Crystal record: BaV5O8 (P4/m)

BaV5O8 was built from BaNb5O8 (P4/m) by replacing Nb by V.

Structure relaxed by r2SCAN in our DFT code. Also run on that structure: the hybrid HSE06 (our DFT code). Relaxed separately: PBEsol (our DFT code) and the machine-learned potential PET-MAD-S 1.6.

Computing times, on virtual CPUs of a shared AMD EPYC server
Method | k-points | One run
r2SCAN (our DFT code) | 5×5×8 | 33 s on 1 CPU
r2SCAN (GPAW) | 5×5×8 | not given
PBEsol (our DFT code) | 5×5×8 | 24 s on 1 CPU
r2SCAN+D3(BJ) (our DFT code) | 5×5×8 | 22 s on 1 CPU
r2SCAN-L (VASP) | 5×5×8 | not given
HSE06 (our DFT code) | 5×5×8 | 42 s on 6 CPUs
PET-MAD-S 1.6 | n/a | under 1 s on 1 CPU
PBEsol+DMFT (w2dynamics) | 10×6×6 | not given
One run is the wall time to compute the 14-atom cell from scratch, at fixed geometry with those k-points, plus any analysis of its bands, orbitals and charges, which differs between methods. DMFT's k-points and times are for primitive cells, which can have fewer atoms, and one run covers its bands and all the iterations of its loop.

HSE06 tends to make a metal's bands too wide and its moments too large, so a GGA is often nearer to measurement. The density of states is a broadened average over interpolated bands, and can be 20% or more from the value at the Fermi level itself.

The crystal is tetragonal (P4/m). Its primitive cell in extended XYZ format, in Å:
14
Lattice="-6.2428 0 0 0 -6.2428 0 0 0 3.8362" pbc="T T T"
O -1.331 -2.456 0
O -4.912 -3.787 0
O -3.787 -1.331 0
O -2.456 -4.912 0
O -0.633 -4.3 1.918
O -5.61 -1.943 1.918
O -1.943 -0.633 1.918
O -4.3 -5.61 1.918
V -3.121 -3.121 0
V -1.344 -2.544 1.918
V -4.899 -3.698 1.918
V -3.698 -1.344 1.918
V -2.544 -4.899 1.918
Ba 0 0 0

Property | r2SCAN | HSE06 | PBEsol | PET-MAD-S 1.6
Formation energy (eV/atom) | −2.623 | n/a | −2.497 | n/a
Volume per atom (Å³) | 10.68 | n/a | 10.48 | 10.80
Bulk modulus (GPa) | n/a | n/a | 199 | 192
Density of states within 0.4 eV of E_F (states/eV per atom) | 0.28 | 0.16 | 0.35 | n/a
Shear modulus (GPa) | n/a | n/a | 121 | 107
Debye temperature from elasticity (K) | n/a | n/a | 684 | 647

It has no band gap in r2SCAN, and the states at the Fermi level are mainly V d. It has none in HSE06 either. Dynamical mean-field theory (PBEsol+DMFT in w2dynamics; U = 5.8 eV and J = 0.64 eV on V d; a static U of 8 eV on O p) describes the paramagnet at 600 K. Such results depend on U and J, and some true Mott insulators stay metals. The paramagnet is a Fermi liquid. It has a mass enhancement of 1.5 and no large unscreened d moment.

At 0 K, PBEsol finds no imaginary vibration at the zone centre.